Relaxed structures: NbW2Ta

Biaxial strain was applied to NbW2Ta in the (001) plane. Positive strain is tensile. Indices refer to the conventional cell of the ordered crystal (P2/m). The atoms and the rest of the lattice relaxed, so that the only stress is the imposed one.

NbW2Ta (P2/m), relaxed in r2SCAN (VASP):
{"group": "P2/m", "cell": {"a": 2.805, "b": 4.554, "c": 5.34, "beta": 99.89}, "sites": [["Nb", "1g", 0.5, 0, 0.5], ["Ta", "1a", 0, 0, 0], ["W", "2n", 0.2538, 0.5, 0.7502]]}

NbW2Ta (P2/m), -0.8% biaxial strain in the (001) plane, relaxed in r2SCAN (VASP):
{"group": "P2/m", "cell": {"a": 2.783, "b": 4.517, "c": 5.393, "beta": 99.46}, "sites": [["Nb", "1g", 0.5, 0, 0.5], ["Ta", "1a", 0, 0, 0], ["W", "2n", 0.2541, 0.5, 0.7501]]}

NbW2Ta (P2/m), -0.8% biaxial strain in the (001) plane, relaxed in PBE (VASP):
{"group": "P2/m", "cell": {"a": 2.788, "b": 4.539, "c": 5.41, "beta": 99.56}, "sites": [["Nb", "1g", 0.5, 0, 0.5], ["Ta", "1a", 0, 0, 0], ["W", "2n", 0.2539, 0.5, 0.75]]}

NbW2Ta (P2/m), -1.6% biaxial strain in the (001) plane, relaxed in r2SCAN (VASP):
{"group": "P2/m", "cell": {"a": 2.76, "b": 4.481, "c": 5.446, "beta": 98.98}, "sites": [["Nb", "1g", 0.5, 0, 0.5], ["Ta", "1a", 0, 0, 0], ["W", "2n", 0.2545, 0.5, 0.75]]}

NbW2Ta (P2/m), -1.6% biaxial strain in the (001) plane, relaxed in PBE (VASP):
{"group": "P2/m", "cell": {"a": 2.765, "b": 4.503, "c": 5.46, "beta": 99.14}, "sites": [["Nb", "1g", 0.5, 0, 0.5], ["Ta", "1a", 0, 0, 0], ["W", "2n", 0.2542, 0.5, 0.7499]]}

NbW2Ta (P2/m), -2.4% biaxial strain in the (001) plane, relaxed in r2SCAN (VASP):
{"group": "P2/m", "cell": {"a": 2.738, "b": 4.445, "c": 5.5, "beta": 98.54}, "sites": [["Nb", "1g", 0.5, 0, 0.5], ["Ta", "1a", 0, 0, 0], ["W", "2n", 0.2548, 0.5, 0.75]]}

NbW2Ta (P2/m), -2.4% biaxial strain in the (001) plane, relaxed in PBE (VASP):
{"group": "P2/m", "cell": {"a": 2.743, "b": 4.466, "c": 5.512, "beta": 98.74}, "sites": [["Nb", "1g", 0.5, 0, 0.5], ["Ta", "1a", 0, 0, 0], ["W", "2n", 0.2546, 0.5, 0.7499]]}

NbW2Ta (P2/m), -2.4% biaxial strain in the (001) plane, other dimensions held, relaxed in r2SCAN (VASP):
{"group": "P2/m", "cell": {"a": 2.738, "b": 4.445, "c": 5.336, "beta": 99.65}, "sites": [["Nb", "1g", 0.5, 0, 0.5], ["Ta", "1a", 0, 0, 0], ["W", "2n", 0.2542, 0.5, 0.7499]]}

NbW2Ta (P2/m), -2.4% biaxial strain in the (001) plane, other dimensions held, relaxed in PBE (VASP):
{"group": "P2/m", "cell": {"a": 2.743, "b": 4.466, "c": 5.358, "beta": 99.69}, "sites": [["Nb", "1g", 0.5, 0, 0.5], ["Ta", "1a", 0, 0, 0], ["W", "2n", 0.254, 0.5, 0.7498]]}
